Trigonal AuScTe2 from first principles

This crystal was derived from AuInTe2 (R3m; itself made from CdTe by substitution) by replacing In by Sc.

Method
The geometry is from PBE (VASP, 450 eV cutoff) under symmetry constraints. Values from the machine-learned potential PET-OMat-S follow a separate relaxation.

Computing times, on virtual CPUs of a shared server
Method | k-points | One run
PBE (VASP) | 9×9×9 | not given
r2SCAN (GPAW) | 9×9×9 | 13 min on 6 CPUs
PET-OMat-S | n/a | under 1 s on 1 CPU
One run is the wall time to compute the 4-atom cell from scratch, at fixed geometry with those k-points, plus any analysis of its bands, orbitals and charges, which differs between methods.

An atom moved by 1.0 Å as the cell relaxed, so its bonds may not be those that it was built with. The density of states is a broadened average over interpolated bands, and can be 20% or more from the value at the Fermi level itself. The Fermi velocity is from interpolated bands, which at times puts it 10 to 20% too low.

Structure
The crystal is trigonal, R3m (No. 160, hexagonal axes), with a = 4.497 Å, c = 23.493 Å. Its sites are Sc 3a (0, 0, 0.4756); Te 3a (0, 0, 0.8603), 3a (0, 0, 0.3567); Au 3a (0, 0, 0.0574).

Properties
Formation energy (eV/atom): PBE gives −0.635, PET-OMat-S gives −0.649
Volume per atom (Å³): PBE gives 34.28, PET-OMat-S gives 34.10
Bulk modulus (GPa): PET-OMat-S gives 13
Density of states at E_F (states/eV per atom): PBE gives 0.43
Shear modulus (GPa): PET-OMat-S gives 4
Debye temperature from elasticity (K): PET-OMat-S gives 84
Highest phonon at Γ (cm⁻¹): PBE gives 261, PET-OMat-S gives 263
Mean Fermi velocity (10⁵ m/s): PBE gives 2.4

It has no band gap in PBE, and the states at the Fermi level are mainly Sc d and Te p.

Stability
At 0 K, PBE finds no imaginary vibration at the zone centre.